Relaxed structures: Sc2PbZrO6

In Sc2PbZrO6, every Sc atom was replaced by Al or In. Each began in the structure of Sc2PbZrO6, and the atoms and the lattice relaxed within its symmetry.

Sc2PbZrO6 (R3), relaxed in PBEsol (VASP):
{"group": "R3", "cell": {"a": 5.547, "c": 14.547}, "sites": [["O", "9b", 0.0068, 0.6558, 0.5426], ["O", "9b", 0.0268, 0.4433, 0.0504], ["Pb", "3a", 0, 0, 0.0147], ["Sc", "3a", 0, 0, 0.2783], ["Sc", "3a", 0, 0, 0.7856], ["Zr", "3a", 0, 0, 0.4885]]}

Al2PbZrO6 (R3), relaxed in PBEsol (VASP):
{"group": "R3", "cell": {"a": 5.265, "c": 13.432}, "sites": [["Al", "3a", 0, 0, 0.2152], ["Al", "3a", 0, 0, 0.7179], ["O", "9b", 0.0009, 0.6122, 0.4614], ["O", "9b", 0.1327, 0.3497, 0.2871], ["Pb", "3a", 0, 0, 0.9735], ["Zr", "3a", 0, 0, 0.5019]]}

In2PbZrO6 (R3), relaxed in PBEsol (VASP):
{"group": "R3", "cell": {"a": 5.661, "c": 14.855}, "sites": [["In", "3a", 0, 0, 0.2764], ["In", "3a", 0, 0, 0.7844], ["O", "9b", 0.0003, 0.6787, 0.8759], ["O", "9b", 0.0374, 0.4289, 0.0528], ["Pb", "3a", 0, 0, 0.011], ["Zr", "3a", 0, 0, 0.4883]]}

In2PbZrO6 (R3), held on the lattice of Sc2PbZrO6, relaxed in r2SCAN (VASP):
{"group": "R3", "cell": {"a": 5.576, "c": 14.647}, "sites": [["In", "3a", 0, 0, 0.2762], ["In", "3a", 0, 0, 0.7849], ["O", "9b", 0.0026, 0.6823, 0.8762], ["O", "9b", 0.0347, 0.4319, 0.0514], ["Pb", "3a", 0, 0, 0.0136], ["Zr", "3a", 0, 0, 0.4888]]}

In2PbZrO6 (R3), held on the lattice of Sc2PbZrO6, relaxed in PBEsol (VASP):
{"group": "R3", "cell": {"a": 5.547, "c": 14.547}, "sites": [["In", "3a", 0, 0, 0.2754], ["In", "3a", 0, 0, 0.7843], ["O", "9b", 0.0008, 0.6833, 0.8768], ["O", "9b", 0.036, 0.4313, 0.0512], ["Pb", "3a", 0, 0, 0.0131], ["Zr", "3a", 0, 0, 0.4892]]}
